Hexagonal Ni3AuSn2 from first principles

Ni3AuSn2 was modelled from Ni3AuIn2 (P6/mmm; itself made from NiIn by substitution) by replacing In by Sn, then rearranging the Sn and Au atoms into a pattern of space group P63/mmc.

r2SCAN: meta-GGA DFT (VASP), gave the structure
PBEsol: plane-wave DFT (VASP), relaxed for itself

Computing times, on virtual CPUs of a shared Intel Xeon server
Method | k-points | One run
r2SCAN (VASP) | 7×7×4 | not given
r2SCAN (GPAW) | 7×7×4 | 5.7 min on 8 CPUs
PBEsol (VASP) | 7×7×4 | not given
mBEEF (VASP) | 7×7×4 | not given
PBEsol+DMFT (w2dynamics) | 8×8×4 | not given
One run is the wall time to compute the 12-atom cell from scratch, at fixed geometry with those k-points, plus any analysis of its bands, orbitals and charges, which differs between methods. DMFT's k-points and times are for primitive cells, which can have fewer atoms, and one run covers its bands and all the iterations of its loop.

The properties listed below are for a state with no moment on Ni. The density of states is a broadened average over interpolated bands, and can be 20% or more from the value at the Fermi level itself.

Formation energy (eV/atom): r2SCAN gives −0.141, PBEsol gives −0.221
Volume per atom (Å³): r2SCAN gives 16.50, PBEsol gives 16.23
Density of states within 0.4 eV of E_F (states/eV per atom): r2SCAN gives 0.51, PBEsol gives 0.52

It has no band gap in r2SCAN, and the states at the Fermi level are mainly Ni d. The hybrid HSE06 in the program VASP has no result, as it failed a test of convergence. Dynamical mean-field theory (PBEsol+DMFT in w2dynamics; U = 8.5 eV and J = 0.93 eV on Ni d) describes the paramagnet at 600 K. Such results depend on U and J. The paramagnet is a Fermi liquid. It has a mass enhancement of 1.3 and no large unscreened d moment.

At 0 K, the machine-learned potential MACE-MPA-0 finds no imaginary vibration in a supercell of 48 atoms.

The crystal is hexagonal (P63/mmc). Its primitive cell in JSON:
{"lattice_angstrom": [[5.1007, 0.0, 0.0], [-2.5504, 4.4174, 0.0], [0.0, 0.0, 8.7892]], "species": ["Ni", "Ni", "Ni", "Ni", "Ni", "Ni", "Sn", "Sn", "Sn", "Sn", "Au", "Au"], "fractional": [[0.0, 0.5, 0.0], [0.0, 0.5, 0.5], [0.5, 0.5, 0.0], [0.5, 0.5, 0.5], [0.5, 0.0, 0.0], [0.5, 0.0, 0.5], [0.6667, 0.3333, 0.25], [0.3333, 0.6667, 0.75], [0.0, 0.0, 0.0], [0.0, 0.0, 0.5], [0.6667, 0.3333, 0.75], [0.3333, 0.6667, 0.25]]}